Relaxed structures: SrMg2ScAu4

One point defect at a time was put into SrMg2ScAu4: Au-on-Mg antisite; Mg-on-Sc antisite; Sc-on-Au antisite (4-fold site). The perfect cell has 32 atoms. Its lattice was held, and the atoms relaxed.

SrMg2ScAu4 (R-3m), relaxed in PBEsol (VASP):
{"group": "R-3m", "cell": {"a": 4.665, "c": 26.523}, "sites": [["Au", "6c", 0, 0, 0.1279], ["Au", "6c", 0, 0, 0.3983], ["Mg", "6c", 0, 0, 0.2392], ["Sc", "3b", 0, 0, 0.5], ["Sr", "3a", 0, 0, 0]]}

SrMg2ScAu4 (R-3m), relaxed in SOGGA (VASP):
{"group": "R-3m", "cell": {"a": 4.658, "c": 26.302}, "sites": [["Au", "6c", 0, 0, 0.1281], ["Au", "6c", 0, 0, 0.398], ["Mg", "6c", 0, 0, 0.2397], ["Sc", "3b", 0, 0, 0.5], ["Sr", "3a", 0, 0, 0]]}

A neutral Au-on-Mg antisite in SrMg2ScAu4 (R-3m), 32-atom cell, relaxed in PBEsol (VASP):
{"group": "R3m", "cell": {"a": 9.33, "c": 26.523}, "sites": [["Au", "3a", 0, 0, 0.1401], ["Au", "3a", 0, 0, 0.3949], ["Au", "3a", 0, 0, 0.5988], ["Au", "3a", 0, 0, 0.7704], ["Au", "3a", 0, 0, 0.8862], ["Au", "9b", 0.0004, 0.5002, 0.601], ["Au", "9b", 0.0075, 0.5037, 0.8685], ["Au", "9b", 0.0143, 0.5071, 0.1252], ["Au", "9b", 0.1671, 0.3341, 0.7305], ["Mg", "3a", 0, 0, 0.2442], ["Mg", "9b", 0.0068, 0.5034, 0.238], ["Mg", "9b", 0.0097, 0.5049, 0.7602], ["Sc", "3a", 0, 0, 0.4974], ["Sc", "9b", 0.0242, 0.5121, 0.4986], ["Sr", "3a", 0, 0, 0.003], ["Sr", "9b", 0.1704, 0.3409, 0.333]]}

A neutral Au-on-Mg antisite in SrMg2ScAu4 (R-3m), 32-atom cell, relaxed in SOGGA (VASP):
{"group": "R3m", "cell": {"a": 9.316, "c": 26.302}, "sites": [["Au", "3a", 0, 0, 0.1141], ["Au", "3a", 0, 0, 0.2296], ["Au", "3a", 0, 0, 0.401], ["Au", "3a", 0, 0, 0.6055], ["Au", "3a", 0, 0, 0.8606], ["Au", "9b", 0.1671, 0.3342, 0.9363], ["Au", "9b", 0.1671, 0.3342, 0.7319], ["Au", "9b", 0.1703, 0.3406, 0.4648], ["Au", "9b", 0.1734, 0.3468, 0.2081], ["Mg", "3a", 0, 0, 0.7556], ["Mg", "9b", 0.1699, 0.3398, 0.0949], ["Mg", "9b", 0.1711, 0.3423, 0.5738], ["Sc", "3a", 0, 0, 0.5026], ["Sc", "9b", 0.1782, 0.3564, 0.8345], ["Sr", "3a", 0, 0, 0.9967], ["Sr", "9b", 0.0078, 0.5039, 0.0004]]}

A neutral Au-on-Mg antisite in SrMg2ScAu4 (R-3m), 32-atom cell, relaxed in r2SCAN (VASP):
{"group": "R3m", "cell": {"a": 9.377, "c": 27.012}, "sites": [["Au", "3a", 0, 0, 0.1422], ["Au", "3a", 0, 0, 0.3964], ["Au", "3a", 0, 0, 0.5987], ["Au", "3a", 0, 0, 0.7697], ["Au", "3a", 0, 0, 0.8872], ["Au", "9b", 0.0075, 0.5038, 0.8685], ["Au", "9b", 0.0161, 0.5081, 0.1248], ["Au", "9b", 0.1669, 0.3339, 0.9328], ["Au", "9b", 0.1688, 0.3375, 0.7308], ["Mg", "3a", 0, 0, 0.2434], ["Mg", "9b", 0.008, 0.504, 0.2368], ["Mg", "9b", 0.0126, 0.5063, 0.7623], ["Sc", "3a", 0, 0, 0.498], ["Sc", "9b", 0.0274, 0.5137, 0.4982], ["Sr", "3a", 0, 0, 0.0024], ["Sr", "9b", 0.1696, 0.3392, 0.3331]]}

A neutral Mg-on-Sc antisite in SrMg2ScAu4 (R-3m), 32-atom cell, relaxed in PBEsol (VASP):
{"group": "R-3m", "cell": {"a": 9.33, "c": 26.523}, "sites": [["Au", "6c", 0, 0, 0.1301], ["Au", "6c", 0, 0, 0.4001], ["Au", "18h", 0.0003, 0.5001, 0.8702], ["Au", "18h", 0.0018, 0.5009, 0.6016], ["Mg", "3b", 0, 0, 0.5], ["Mg", "6c", 0, 0, 0.239], ["Mg", "18h", 0.0011, 0.5006, 0.2389], ["Sc", "9d", 0, 0.5, 0.5], ["Sr", "3a", 0, 0, 0], ["Sr", "9e", 0, 0.5, 0]]}

A neutral Mg-on-Sc antisite in SrMg2ScAu4 (R-3m), 32-atom cell, relaxed in SOGGA (VASP):
{"group": "R-3m", "cell": {"a": 9.316, "c": 26.302}, "sites": [["Au", "6c", 0, 0, 0.1003], ["Au", "6c", 0, 0, 0.3701], ["Au", "18h", 0.0001, 0.5001, 0.3703], ["Au", "18h", 0.0017, 0.5009, 0.102], ["Mg", "3a", 0, 0, 0], ["Mg", "6c", 0, 0, 0.2606], ["Mg", "18h", 0.001, 0.5005, 0.7394], ["Sc", "9e", 0, 0.5, 0], ["Sr", "3b", 0, 0, 0.5], ["Sr", "9d", 0, 0.5, 0.5]]}

A neutral Mg-on-Sc antisite in SrMg2ScAu4 (R-3m), 32-atom cell, relaxed in r2SCAN (VASP):
{"group": "R-3m", "cell": {"a": 9.377, "c": 27.012}, "sites": [["Au", "6c", 0, 0, 0.0985], ["Au", "6c", 0, 0, 0.37], ["Au", "18h", 0.0005, 0.5002, 0.6302], ["Au", "18h", 0.0018, 0.5009, 0.1007], ["Mg", "3a", 0, 0, 0], ["Mg", "6c", 0, 0, 0.2627], ["Mg", "18h", 0.0017, 0.5008, 0.7373], ["Sc", "9e", 0, 0.5, 0], ["Sr", "3b", 0, 0, 0.5], ["Sr", "9d", 0, 0.5, 0.5]]}

A neutral Sc-on-Au antisite (4-fold site) in SrMg2ScAu4 (R-3m), 32-atom cell, relaxed in PBEsol (VASP):
{"group": "R3m", "cell": {"a": 9.33, "c": 26.523}, "sites": [["Au", "3a", 0, 0, 0.1157], ["Au", "3a", 0, 0, 0.4115], ["Au", "3a", 0, 0, 0.8668], ["Au", "9b", 0.0069, 0.5035, 0.1336], ["Au", "9b", 0.0289, 0.5144, 0.3823], ["Au", "9b", 0.1674, 0.3349, 0.928], ["Au", "9b", 0.171, 0.342, 0.2116], ["Mg", "3a", 0, 0, 0.2257], ["Mg", "3a", 0, 0, 0.7623], ["Mg", "9b", 0.0028, 0.5014, 0.7621], ["Mg", "9b", 0.1683, 0.3365, 0.5769], ["Sc", "3a", 0, 0, 0.5137], ["Sc", "3a", 0, 0, 0.6457], ["Sc", "9b", 0.1695, 0.3391, 0.8257], ["Sr", "3a", 0, 0, 0.997], ["Sr", "9b", 0.0528, 0.5264, 0.0004]]}

A neutral Sc-on-Au antisite (4-fold site) in SrMg2ScAu4 (R-3m), 32-atom cell, relaxed in SOGGA (VASP):
{"group": "R3m", "cell": {"a": 9.316, "c": 26.302}, "sites": [["Au", "3a", 0, 0, 0.088], ["Au", "3a", 0, 0, 0.384], ["Au", "3a", 0, 0, 0.6322], ["Au", "9b", 0.0015, 0.5008, 0.9052], ["Au", "9b", 0.0069, 0.5034, 0.6228], ["Au", "9b", 0.1707, 0.3413, 0.6997], ["Au", "9b", 0.1807, 0.3615, 0.4512], ["Mg", "3a", 0, 0, 0.2738], ["Mg", "3a", 0, 0, 0.7374], ["Mg", "9b", 0.0025, 0.5012, 0.2558], ["Mg", "9b", 0.1683, 0.3367, 0.0718], ["Sc", "3a", 0, 0, 0.8541], ["Sc", "3a", 0, 0, 0.9857], ["Sc", "9b", 0.005, 0.5025, 0.0078], ["Sr", "3a", 0, 0, 0.5031], ["Sr", "9b", 0.1931, 0.3861, 0.8329]]}
